Relaxed structures: CoPtNi2

In CoPtNi2, every Co atom was replaced by Fe or Pd. Each began in the structure of CoPtNi2, and the atoms and the lattice relaxed within its symmetry.

FePtNi2 (P2/m), spin-polarized, relaxed in PBEsol (VASP):
{"group": "P2/m", "cell": {"a": 4.393, "b": 2.612, "c": 4.436, "beta": 109.32}, "sites": [["Fe", "1g", 0.5, 0, 0.5], ["Ni", "1a", 0, 0, 0], ["Ni", "1f", 0, 0.5, 0.5], ["Pt", "1e", 0.5, 0.5, 0]]}

PdPtNi2 (P2/m), held on the lattice of CoPtNi2, spin-polarized, relaxed in PBEsol (VASP):
{"group": "P2/m", "cell": {"a": 4.376, "b": 2.592, "c": 4.39, "beta": 109.12}, "sites": [["Ni", "1a", 0, 0, 0], ["Ni", "1f", 0, 0.5, 0.5], ["Pd", "1g", 0.5, 0, 0.5], ["Pt", "1e", 0.5, 0.5, 0]]}
